Crystal record: YLuCo4Ge4 (Cmmm)

This crystal was modelled from YCo2Ge2 (I4/mmm) by replacing 50% of the Y by Lu in an ordered pattern.

How was it computed?
r2SCAN: meta-GGA DFT (our DFT code), gave the structure
HSE06: hybrid DFT (our DFT code), relaxed for itself
PBEsol: plane-wave DFT (our DFT code), relaxed for itself
PET-OMat-S: machine-learned potential, relaxed for itself

Computing times, on virtual CPUs of a shared AMD EPYC server
Method | k-points | One run
r2SCAN (our DFT code) | 5×6×6 | 90 s on 1 CPU
r2SCAN (GPAW) | 5×6×6 | not given
PBEsol (our DFT code) | 5×6×6 | 39 s on 1 CPU
LAK (VASP) | 5×6×6 | not given
MS-PBEl (VASP) | 5×6×6 | not given
HSE06 (our DFT code) | 5×6×6 | 70 s on 6 CPUs
HISS (our DFT code) | 5×6×6 | 67 s on 6 CPUs
PET-OMat-S | n/a | under 1 s on 1 CPU
PBEsol+DMFT (w2dynamics) | 6×8×8 | not given
One run is the wall time to compute the 10-atom cell from scratch, at fixed geometry with those k-points, plus any analysis of its bands, orbitals and charges, which differs between methods. DMFT's k-points and times are for primitive cells, which can have fewer atoms, and one run covers its bands and all the iterations of its loop.

The properties listed below are for a state with no moment on Co. HSE06 tends to make a metal's bands too wide and its moments too large, so a GGA is often nearer to measurement. The density of states is a broadened average over interpolated bands, and can be 20% or more from the value at the Fermi level itself.

Where are the atoms?
The crystal is orthorhombic (Cmmm). Its primitive cell in POSCAR format:
YLuCo4Ge4
1.0
-3.9021 3.9021 0
-3.9028 -3.9028 0
-1.9514 -1.9514 5.0133
Co Ge Lu Y
4 4 1 1
Direct
0.7514 0 0.5
0.2486 0.5 0.5
0.7514 0.5 0.5
0.2486 0 0.5
0 0.6267 0.7466
0.5 0.1278 0.7445
0.5 0.8722 0.2555
0 0.3733 0.2534
0 0 0
0.5 0.5 0

What does the calculation predict?
Property | r2SCAN | HSE06 | PBEsol | PET-OMat-S
Formation energy (eV/atom) | −0.537 | −0.446 | −0.655 | −0.593
Volume per atom (Å³) | 15.27 | 15.20 | 15.03 | 15.66
Bulk modulus (GPa) | n/a | 146 | 146 | 127
Density of states within 0.4 eV of E_F (states/eV per atom) | 0.58 | 0.26 | 0.68 | n/a
Shear modulus (GPa) | n/a | 97 | 77 | 68
Debye temperature from elasticity (K) | n/a | 446 | 400 | 378

It has no band gap in r2SCAN, and the states at the Fermi level are mainly Co d. It has none in HSE06 or HISS either. Dynamical mean-field theory (PBEsol+DMFT in w2dynamics; U = 7.3 eV and J = 0.88 eV on Co d; no 4f states) describes the paramagnet at 600 K. Such results depend on U and J. The paramagnet is a Fermi liquid. It has a mass enhancement of 1.3 and no large unscreened d moment.

What is known of its stability?
At 0 K, r2SCAN finds no imaginary vibration at the zone centre.